Crystal record: InGeS3 (C2/m)

The starting structure is a calculated one from the Alexandria database (agm003713320).

How was it computed?
r2SCAN+D3(BJ): meta-GGA DFT (our DFT code), gave the structure
HSE06+D3(BJ): hybrid DFT (VASP), at the r2SCAN+D3(BJ) geometry
rVV10: plane-wave DFT (our DFT code), relaxed for itself

Computing times, on virtual CPUs of a shared AMD EPYC server
Method | k-points | One run
r2SCAN+D3(BJ) (our DFT code) | 7×7×2 | 58 s on 1 CPU
rVV10 (our DFT code) | 7×7×2 | 37 s on 1 CPU
mBJ (VASP) | 7×7×2 | not given
TASK (GPAW) | 7×7×2 | not given
HISS (our DFT code) | 4×4×1 | 56 s on 1 CPU
HSE06+D3(BJ) (VASP) | 4×4×1 | not given
One run is the wall time to compute the 10-atom cell from scratch, at fixed geometry with those k-points, plus any analysis of its bands, orbitals and charges, which differs between methods.

The formation energy's elemental references include the S8 molecule.

What does the calculation predict?
Property | r2SCAN+D3(BJ) | HSE06+D3(BJ) | rVV10
Band gap (eV) | 0.94 | 1.48 | 0.53
Formation energy (eV/atom) | −0.561 | n/a | −0.476
Volume per atom (Å³) | 22.63 | n/a | 23.49
Bulk modulus (GPa) | n/a | n/a | 34
Harmonic-mean electron mass (m_e) | 0.313 | n/a | 0.305
Shear modulus (GPa) | n/a | n/a | 15

In r2SCAN+D3(BJ) the gap is indirect; the valence edge is mainly S p; the conduction edge is mainly S p and Ge s.

What is known of its stability?
At 0 K, r2SCAN+D3(BJ) finds no imaginary vibration at the zone centre.

Where are the atoms?
The crystal is monoclinic (C2/m). Its primitive cell in extended XYZ format, in Å:
10
Lattice="-1.8137 -6.1695 -0.055 1.8137 -6.1695 -0.055 0 0.0447 10.1121" pbc="T T T"
S 0 -1.757 9.308
S 0 -10.537 0.694
S 0 -3.803 3.914
S 0 -8.491 6.088
S 0 -5.187 7.617
S 0 -7.107 2.385
Ge 0 -4.92 1.991
Ge 0 -7.374 8.011
In 0 -1.159 4.327
In 0 -11.135 5.675

Ge has 4 S at 2.22 to 2.27 Å.